Trigonal ScTe2Bi3Se from first principles

The starting structure is that of Bi4Te3 (R-3m), with 1/4 of the Bi replaced by Sc and 1/3 of the Te replaced by Se in one ordered arrangement.

Method
Structure relaxed by PBE+D3(BJ) in a DFT program.

Computing times, on virtual CPUs of a shared Intel Xeon (Granite Rapids) server
Method | k-points | One run
PBE+D3(BJ) | 11×11×11 | 4.7 min on 2 CPUs
r2SCAN+D3(BJ) | 11×11×11 | 2.9 min on 2 CPUs
One run is the wall time to compute the 7-atom cell from scratch, at fixed geometry with those k-points, plus any analysis of its bands, orbitals and charges, which differs between methods.

A machine-learned potential finds that this structure, once disturbed, distorts and gains at least 18 meV per atom. The density of states is a broadened average over interpolated bands, and can be 20% or more from the value at the Fermi level itself.

Structure
The crystal is trigonal (R3m). Its primitive cell in extended XYZ format, in Å:
7
Lattice="1.9503 3.378 0 -1.9503 3.378 0 0 -2.252 15.4276" pbc="T T T"
Sc 0 4.504 8.886
Se 0 2.252 4.254
Te 0 0 0.021
Te 0 2.252 10.635
Bi 0 4.504 2.459
Bi 0 0 13.315
Bi 0 0 6.712

Properties
Formation energy (eV/atom): PBE+D3(BJ) gives −0.290
Volume per atom (Å³): PBE+D3(BJ) gives 29.04
Density of states at E_F (states/eV per atom): PBE+D3(BJ) gives 0.53

It has no band gap in PBE+D3(BJ), and the states at the Fermi level are mainly Bi p and Sc d.